Relaxed structures: MgCd2Zn3O6

In MgCd2Zn3O6, one Zn atom in 9 (site 2 of 3) was replaced by Fe or Cu. All runs used one cell of 36 atoms, in which the atoms and the lattice relaxed.

Fe substituting for Zn (site 2 of 3) in MgCd2Zn3O6 (P3m1), 1 in 9, spin-polarized, relaxed in PBE (VASP):
{"group": "P31m", "cell": {"a": 5.859, "c": 16.785}, "sites": [["Cd", "1a", 0, 0, 0.3388], ["Cd", "2b", "1/3", "2/3", 0.3381], ["Cd", "3c", 0, 0.333, 0.8352], ["Fe", "1a", 0, 0, 0.0081], ["Mg", "3c", 0, 0.3335, 0.5057], ["O", "1a", 0, 0, 0.1226], ["O", "1a", 0, 0, 0.4717], ["O", "1a", 0, 0, 0.7784], ["O", "2b", "1/3", "2/3", 0.1252], ["O", "2b", "1/3", "2/3", 0.4713], ["O", "2b", "1/3", "2/3", 0.7789], ["O", "3c", 0, 0.3214, 0.973], ["O", "3c", 0, 0.3324, 0.2794], ["O", "3c", 0, 0.3336, 0.6237], ["Zn", "1a", 0, 0, 0.6605], ["Zn", "2b", "1/3", "2/3", 0.0067], ["Zn", "2b", "1/3", "2/3", 0.6607], ["Zn", "3c", 0, 0.3382, 0.163]]}

Cu substituting for Zn (site 2 of 3) in MgCd2Zn3O6 (P3m1), 1 in 9, spin-polarized, relaxed in PBE (VASP):
{"group": "P31m", "cell": {"a": 5.871, "c": 16.642}, "sites": [["Cd", "1a", 0, 0, 0.3381], ["Cd", "2b", "1/3", "2/3", 0.3361], ["Cd", "3c", 0, 0.6674, 0.8377], ["Cu", "1a", 0, 0, 0.0069], ["Mg", "3c", 0, 0.666, 0.5054], ["O", "1a", 0, 0, 0.1232], ["O", "1a", 0, 0, 0.472], ["O", "1a", 0, 0, 0.7799], ["O", "2b", "1/3", "2/3", 0.1263], ["O", "2b", "1/3", "2/3", 0.4708], ["O", "2b", "1/3", "2/3", 0.7804], ["O", "3c", 0, 0.6634, 0.9725], ["O", "3c", 0, 0.6663, 0.6244], ["O", "3c", 0, 0.6687, 0.279], ["Zn", "1a", 0, 0, 0.6612], ["Zn", "2b", "1/3", "2/3", 0.0059], ["Zn", "2b", "1/3", "2/3", 0.6618], ["Zn", "3c", 0, 0.6648, 0.1603]]}
